Orthorhombic Fe6Ga4Si3Ge5 from first principles

Fe6Ga4Si3Ge5 was modelled from Fe3Al2Si4 (Cmcm) by replacing Al by Ga, then replacing 62.5% of the Si by Ge in an ordered pattern.

Method
We optimised the atoms and lattice with plane-wave r2SCAN in our DFT code, keeping the symmetry. We then ran the hybrid HSE06 (our DFT code) on the result. For comparison we relaxed it with PBEsol (our DFT code).

Computing times, on virtual CPUs of a shared AMD EPYC server
Method | k-points | One run
r2SCAN (our DFT code) | 9×9×3 | 4.3 min on 1 CPU
r2SCAN (VASP) | 9×9×3 | not given
PBEsol (our DFT code) | 9×9×3 | 2.7 min on 1 CPU
r2SCAN+rVV10 (VASP) | 9×9×3 | not given
HSE06 (our DFT code) | 9×9×3 | 1.8 min on 16 CPUs
One run is the wall time to compute the 18-atom cell from scratch, at fixed geometry with those k-points, plus any analysis of its bands, orbitals and charges, which differs between methods.

The properties listed below are for a state with no moment on Fe. HSE06 tends to make a metal's bands too wide and its moments too large, so a GGA is often nearer to measurement. The density of states is a broadened average over interpolated bands, and can be 20% or more from the value at the Fermi level itself.

Structure
The crystal is orthorhombic (Amm2). Its primitive cell in POSCAR format:
Fe6Ga4Si3Ge5
1.0
1.8292 -6.2485 0
1.8292 6.2485 0
0 0 10.2806
Ga Ge Si Fe
4 5 3 6
Direct
0.5577 0.4423 0.6058
0.4464 0.5536 0.3962
0.4464 0.5536 0.1038
0.5577 0.4423 0.8942
0.2407 0.7593 0.25
0.0442 0.9558 0.25
0.9538 0.0462 0.75
0.8196 0.1804 0.0151
0.8196 0.1804 0.4849
0.7585 0.2415 0.75
0.1801 0.8199 0.9814
0.1801 0.8199 0.5186
0.8541 0.1459 0.25
0.1499 0.8501 0.75
0.6488 0.3512 0.1224
0.3469 0.6531 0.8711
0.3469 0.6531 0.6289
0.6488 0.3512 0.3776

Properties
Property | Method and value
Formation energy (eV/atom) | r2SCAN gives 0.049, PBEsol gives −0.257
Volume per atom (Å³) | r2SCAN gives 13.06, PBEsol gives 12.98
Density of states within 0.4 eV of E_F (states/eV per atom) | r2SCAN gives 0.39, HSE06 gives 0.18, PBEsol gives 0.43

It has no band gap in r2SCAN, and the states at the Fermi level are mainly Fe d. It has none in HSE06 either.

Stability
At 0 K, the machine-learned potential SevenNet-0 finds it unstable against strain. In r2SCAN it is unstable against its elements.